Relaxed structures: Rb2K2CdBi2

In Rb2K2CdBi2, every Cd atom was replaced by Mg or Sn. Each began in the structure of Rb2K2CdBi2, and the atoms and the lattice relaxed within its symmetry.

Rb2K2CdBi2 (R-3m), relaxed in GAM (VASP):
{"group": "R-3m", "cell": {"a": 6.473, "c": 31.303}, "sites": [["Bi", "6c", 0, 0, 0.0914], ["Cd", "3a", 0, 0, 0], ["K", "6c", 0, 0, 0.2088], ["Rb", "6c", 0, 0, 0.3879]]}

Rb2K2MgBi2 (R-3m), relaxed in PBEsol (VASP):
{"group": "R-3m", "cell": {"a": 6.297, "c": 29.761}, "sites": [["Bi", "6c", 0, 0, 0.0913], ["K", "6c", 0, 0, 0.2097], ["Mg", "3a", 0, 0, 0], ["Rb", "6c", 0, 0, 0.3908]]}

Rb2K2MgBi2 (R-3m), relaxed in GAM (VASP):
{"group": "R-3m", "cell": {"a": 6.528, "c": 31.001}, "sites": [["Bi", "6c", 0, 0, 0.0905], ["K", "6c", 0, 0, 0.2088], ["Mg", "3a", 0, 0, 0], ["Rb", "6c", 0, 0, 0.392]]}

Rb2K2SnBi2 (R-3m), unstable to distortion according to a learned potential, relaxed in PBEsol (VASP):
{"group": "R-3m", "cell": {"a": 6.185, "c": 31.191}, "sites": [["Bi", "6c", 0, 0, 0.0922], ["K", "6c", 0, 0, 0.2088], ["Rb", "6c", 0, 0, 0.3822], ["Sn", "3a", 0, 0, 0]]}

Rb2K2MgBi2 (R-3m), held on the lattice of Rb2K2CdBi2, relaxed in r2SCAN (VASP):
{"group": "R-3m", "cell": {"a": 6.308, "c": 30.108}, "sites": [["Bi", "6c", 0, 0, 0.0901], ["K", "6c", 0, 0, 0.2088], ["Mg", "3a", 0, 0, 0], ["Rb", "6c", 0, 0, 0.3893]]}

Rb2K2MgBi2 (R-3m), held on the lattice of Rb2K2CdBi2, relaxed in PBEsol (VASP):
{"group": "R-3m", "cell": {"a": 6.233, "c": 29.837}, "sites": [["Bi", "6c", 0, 0, 0.091], ["K", "6c", 0, 0, 0.2093], ["Mg", "3a", 0, 0, 0], ["Rb", "6c", 0, 0, 0.3896]]}

Rb2K2MgBi2 (R-3m), held on the lattice of Rb2K2CdBi2, relaxed in GAM (VASP):
{"group": "R-3m", "cell": {"a": 6.474, "c": 31.3}, "sites": [["Bi", "6c", 0, 0, 0.09], ["K", "6c", 0, 0, 0.2083], ["Mg", "3a", 0, 0, 0], ["Rb", "6c", 0, 0, 0.3908]]}
